Relaxed structures: Pb2SeTe

In Pb2SeTe, one Se atom in 7 was replaced by P, As or I. All runs used one cell of 28 atoms, in which the atoms and the lattice relaxed.

P substituting for Se in Pb2SeTe (R-3m), 1 in 7, relaxed in PBE (VASP):
{"group": "R-3", "cell": {"a": 11.888, "c": 22.144}, "sites": [["P", "3b", 0, 0, 0.5], ["Pb", "6c", 0, 0, 0.2447], ["Pb", "18f", 0.0411, 0.223, 0.4246], ["Pb", "18f", 0.0498, 0.2401, 0.9116], ["Se", "18f", 0.0475, 0.2381, 0.1666], ["Te", "3a", 0, 0, 0], ["Te", "18f", 0.0465, 0.2379, 0.6669]]}

As substituting for Se in Pb2SeTe (R-3m), 1 in 7, relaxed in PBE (VASP):
{"group": "R-3", "cell": {"a": 11.91, "c": 22.199}, "sites": [["As", "3b", 0, 0, 0.5], ["Pb", "6c", 0, 0, 0.2448], ["Pb", "18f", 0.0428, 0.228, 0.4233], ["Pb", "18f", 0.0492, 0.2392, 0.9114], ["Se", "18f", 0.0468, 0.2375, 0.1667], ["Te", "3a", 0, 0, 0], ["Te", "18f", 0.0481, 0.2382, 0.6667]]}

I substituting for Se in Pb2SeTe (R-3m), 1 in 7, relaxed in PBE (VASP):
{"group": "R-3", "cell": {"a": 12.07, "c": 22.313}, "sites": [["I", "3b", 0, 0, 0.5], ["Pb", "6c", 0, 0, 0.2435], ["Pb", "18f", 0.0447, 0.2358, 0.9117], ["Pb", "18f", 0.0582, 0.2637, 0.4185], ["Se", "18f", 0.0457, 0.2363, 0.1663], ["Te", "3a", 0, 0, 0], ["Te", "18f", 0.0519, 0.2358, 0.6643]]}
